Relaxed structures: Ta3Ga2

Films of Ta3Ga2 with (100) faces were cut to different thicknesses. Each has the bulk's composition, and bare surfaces. The in-plane lattice was held at the bulk's, and all atoms relaxed.

Ta3Ga2 (P4/mbm), relaxed in PBEsol (GPAW):
{"group": "P4/mbm", "cell": {"a": 6.856, "c": 3.48}, "sites": [["Ga", "4g", 0.1265, 0.3735, 0], ["Ta", "2a", 0, 0, 0], ["Ta", "4h", 0.175, 0.675, 0.5]]}

The (100) surface of Ta3Ga2 (P4/mbm), 3.4 Å film, relaxed in PBEsol (GPAW):
5
Lattice="6.8563 0 0 0 3.4797 0 0 0 15.3999" pbc="T T F"
Ga 0.629 0 6.432
Ta 5.441 1.74 7.079
Ta 3.428 0 7.7
Ta 1.416 1.74 8.321
Ga 6.227 0 8.968

The (100) surface of Ta3Ga2 (P4/mbm), 6.9 Å film, relaxed in PBEsol (GPAW):
10
Lattice="6.8563 0 0 0 3.4797 0 0 0 18.828" pbc="T T F"
Ga 0.806 0 6.585
Ta 5.454 1.74 6.744
Ta 3.507 0 7.718
Ga 6.077 0 8.611
Ta 1.297 1.74 8.791
Ta 4.725 1.74 10.037
Ga 2.649 0 10.217
Ta 0.079 0 11.109
Ta 2.026 1.74 12.084
Ga 4.234 0 12.243

The (100) surface of Ta3Ga2 (P4/mbm), 10.3 Å film, relaxed in PBEsol (GPAW):
15
Lattice="6.8563 0 0 0 3.4797 0 0 0 22.256" pbc="T T F"
Ga 0.753 0 6.571
Ta 5.378 1.74 6.726
Ta 3.442 0 7.708
Ga 6.04 0 8.585
Ta 1.237 1.74 8.795
Ta 4.654 1.74 9.953
Ga 2.554 0 10.242
Ta 0 0 11.128
Ga 4.302 0 12.014
Ta 2.202 1.74 12.303
Ta 5.619 1.74 13.461
Ga 0.816 0 13.671
Ta 3.415 0 14.548
Ta 1.478 1.74 15.53
Ga 6.104 0 15.685
